Relaxed structures: NaP3O8

A uniaxial stress strained NaP3O8 along [001]. Positive strain is tensile. Indices refer to the conventional cell of the ordered crystal (C2/m). The atoms and the rest of the lattice relaxed, so that the only stress is the imposed one.

NaP3O8 (C2/m), relaxed in PBEsol (Quantum ESPRESSO):
{"group": "C2/m", "cell": {"a": 7.563, "b": 4.885, "c": 7.362, "beta": 91.64}, "sites": [["Na", "2a", 0, 0, 0], ["O", "4i", 0.206, 0.5, 0.1129], ["O", "4i", 0.2189, 0, 0.5373], ["O", "8j", 0.0214, 0.2423, 0.3335], ["P", "2c", 0, 0, 0.5], ["P", "4i", 0.1429, 0.5, 0.301]]}

NaP3O8 (C2/m), -1% uniaxial strain along [001], relaxed in HSE06 (VASP):
{"group": "C2/m", "cell": {"a": 7.576, "b": 4.841, "c": 7.409, "beta": 90.94}, "sites": [["Na", "2a", 0, 0, 0], ["O", "4i", 0.2087, 0.5, 0.1169], ["O", "4i", 0.2145, 0, 0.5431], ["O", "8j", 0.0276, 0.2428, 0.3378], ["P", "2c", 0, 0, 0.5], ["P", "4i", 0.1464, 0.5, 0.3026]]}

NaP3O8 (C2/m), -1% uniaxial strain along [001], relaxed in PBEsol (Quantum ESPRESSO):
{"group": "C2/m", "cell": {"a": 7.564, "b": 4.887, "c": 7.293, "beta": 91.9}, "sites": [["Na", "2a", 0, 0, 0], ["O", "4i", 0.2045, 0.5, 0.1096], ["O", "4i", 0.2191, 0, 0.5373], ["O", "8j", 0.0206, 0.2423, 0.332], ["P", "2c", 0, 0, 0.5], ["P", "4i", 0.142, 0.5, 0.2993]]}

NaP3O8 (C2/m), -1% uniaxial strain along [001], relaxed in r2SCAN (VASP):
{"group": "C2/m", "cell": {"a": 7.519, "b": 4.864, "c": 7.102, "beta": 92.81}, "sites": [["Na", "2a", 0, 0, 0], ["O", "4i", 0.1992, 0.5, 0.101], ["O", "4i", 0.2187, 0, 0.5407], ["O", "8j", 0.0196, 0.2428, 0.329], ["P", "2c", 0, 0, 0.5], ["P", "4i", 0.1392, 0.5, 0.2939]]}

NaP3O8 (C2/m), -2% uniaxial strain along [001], relaxed in HSE06 (VASP):
{"group": "C2/m", "cell": {"a": 7.575, "b": 4.843, "c": 7.334, "beta": 91.32}, "sites": [["Na", "2a", 0, 0, 0], ["O", "4i", 0.2063, 0.5, 0.1132], ["O", "4i", 0.2149, 0, 0.5433], ["O", "8j", 0.0265, 0.2427, 0.3362], ["P", "2c", 0, 0, 0.5], ["P", "4i", 0.145, 0.5, 0.3007]]}

NaP3O8 (C2/m), -2% uniaxial strain along [001], relaxed in PBEsol (Quantum ESPRESSO):
{"group": "C2/m", "cell": {"a": 7.565, "b": 4.89, "c": 7.22, "beta": 92.22}, "sites": [["Na", "2a", 0, 0, 0], ["O", "4i", 0.2026, 0.5, 0.1059], ["O", "4i", 0.2194, 0, 0.5375], ["O", "8j", 0.0197, 0.2423, 0.3304], ["P", "2c", 0, 0, 0.5], ["P", "4i", 0.1409, 0.5, 0.2974]]}

NaP3O8 (C2/m), -2% uniaxial strain along [001], relaxed in r2SCAN (VASP):
{"group": "C2/m", "cell": {"a": 7.521, "b": 4.867, "c": 7.031, "beta": 93.01}, "sites": [["Na", "2a", 0, 0, 0], ["O", "4i", 0.198, 0.5, 0.0973], ["O", "4i", 0.2189, 0, 0.5409], ["O", "8j", 0.0191, 0.2428, 0.3274], ["P", "2c", 0, 0, 0.5], ["P", "4i", 0.1384, 0.5, 0.2919]]}

NaP3O8 (C2/m), -3% uniaxial strain along [001], relaxed in HSE06 (VASP):
{"group": "C2/m", "cell": {"a": 7.577, "b": 4.846, "c": 7.259, "beta": 91.68}, "sites": [["Na", "2a", 0, 0, 0], ["O", "4i", 0.2041, 0.5, 0.1094], ["O", "4i", 0.2152, 0, 0.5436], ["O", "8j", 0.0255, 0.2427, 0.3345], ["P", "2c", 0, 0, 0.5], ["P", "4i", 0.1438, 0.5, 0.2987]]}

NaP3O8 (C2/m), -3% uniaxial strain along [001], relaxed in PBEsol (Quantum ESPRESSO):
{"group": "C2/m", "cell": {"a": 7.566, "b": 4.892, "c": 7.146, "beta": 92.49}, "sites": [["Na", "2a", 0, 0, 0], ["O", "4i", 0.201, 0.5, 0.1022], ["O", "4i", 0.2196, 0, 0.5377], ["O", "8j", 0.0188, 0.2423, 0.3287], ["P", "2c", 0, 0, 0.5], ["P", "4i", 0.14, 0.5, 0.2955]]}

NaP3O8 (C2/m), -3% uniaxial strain along [001], relaxed in r2SCAN (VASP):
{"group": "C2/m", "cell": {"a": 7.524, "b": 4.871, "c": 6.96, "beta": 93.17}, "sites": [["Na", "2a", 0, 0, 0], ["O", "4i", 0.197, 0.5, 0.0935], ["O", "4i", 0.219, 0, 0.5411], ["O", "8j", 0.0186, 0.2428, 0.3257], ["P", "2c", 0, 0, 0.5], ["P", "4i", 0.1379, 0.5, 0.29]]}

NaP3O8 (C2/m), -3% uniaxial strain along [001], other dimensions held, relaxed in HSE06 (VASP):
{"group": "C2/m", "cell": {"a": 7.577, "b": 4.839, "c": 7.259, "beta": 90.68}, "sites": [["Na", "2a", 0, 0, 0], ["O", "4i", 0.2095, 0.5, 0.1097], ["O", "4i", 0.2147, 0, 0.5435], ["O", "8j", 0.0278, 0.2427, 0.3348], ["P", "2c", 0, 0, 0.5], ["P", "4i", 0.1469, 0.5, 0.2991]]}

NaP3O8 (C2/m), -3% uniaxial strain along [001], other dimensions held, relaxed in PBEsol (Quantum ESPRESSO):
{"group": "C2/m", "cell": {"a": 7.565, "b": 4.883, "c": 7.146, "beta": 91.54}, "sites": [["Na", "2a", 0, 0, 0], ["O", "4i", 0.2058, 0.5, 0.1023], ["O", "4i", 0.2192, 0, 0.5377], ["O", "8j", 0.0211, 0.2422, 0.329], ["P", "2c", 0, 0, 0.5], ["P", "4i", 0.1429, 0.5, 0.2958]]}

NaP3O8 (C2/m), -3% uniaxial strain along [001], other dimensions held, relaxed in r2SCAN (VASP):
{"group": "C2/m", "cell": {"a": 7.517, "b": 4.862, "c": 6.959, "beta": 92.47}, "sites": [["Na", "2a", 0, 0, 0], ["O", "4i", 0.2004, 0.5, 0.0935], ["O", "4i", 0.2189, 0, 0.5411], ["O", "8j", 0.0201, 0.2427, 0.3259], ["P", "2c", 0, 0, 0.5], ["P", "4i", 0.1399, 0.5, 0.2902]]}
